Crystal record: K3AuSi4 (Pmmn)

K3AuSi4 was modelled from K3AuGe4 (Pmmn) by replacing Ge by Si.

VASP relaxed the cell in r2SCAN, with PBE PAW potentials (Si, K_sv, Au), a 500 eV cutoff, Gaussian smearing of 0.02 eV. That geometry also served for the hybrid HSE06@PBE (GPAW). A copy was also relaxed with PBEsol (VASP) and the machine-learned potential PET-MAD-S 1.6.

Computing times, on virtual CPUs of a shared Intel Xeon server
Method | k-points | One run
r2SCAN (VASP) | 4×2×4 | not given
r2SCAN (GPAW) | 4×2×4 | 13 min on 8 CPUs
PBEsol (VASP) | 4×2×4 | not given
mBJ (VASP) | 4×2×4 | not given
HSE06@PBE (GPAW) | 2×1×2 | 65 s on 4 CPUs
PET-MAD-S 1.6 | n/a | under 1 s on 1 CPU
One run is the wall time to compute the 16-atom cell from scratch, at fixed geometry with those k-points, plus any analysis of its bands, orbitals and charges, which differs between methods.

Orthorhombic, Pmmn (No. 59, origin choice 1), with a = 6.690 Å, b = 11.824 Å, c = 5.900 Å
K 2a (0, 0, 0.576), 4e (0, 0.2315, 0.163)
Si 4f (0.310, 0, 0.060), 4e (0, 0.3912, 0.674)
Au 2b (0, 1/2, 0.309)

Property | Method and value
Band gap (eV) | r2SCAN gives 0.94, HSE06@PBE gives 1.22, PBEsol gives 0.71
Formation energy (eV/atom) | r2SCAN gives −0.208, PBEsol gives −0.159, PET-MAD-S 1.6 gives −0.187
Volume per atom (Å³) | r2SCAN gives 29.17, PBEsol gives 28.46, PET-MAD-S 1.6 gives 29.10
Bulk modulus (GPa) | PET-MAD-S 1.6 gives 24
Harmonic-mean electron mass (m_e) | PBEsol gives 0.570
Harmonic-mean hole mass (m_e) | PBEsol gives 0.47

In r2SCAN the gap is indirect; the valence edge is mainly Si p and Au d; the conduction edge is mainly Si p and Au p. Local-orbital optB88-vdW in the program CP2K disagrees on the harmonic-mean hole mass, giving 0.70 m_e.

At 0 K, PET-MAD-S 1.6 finds a vibration that is very soft or unstable.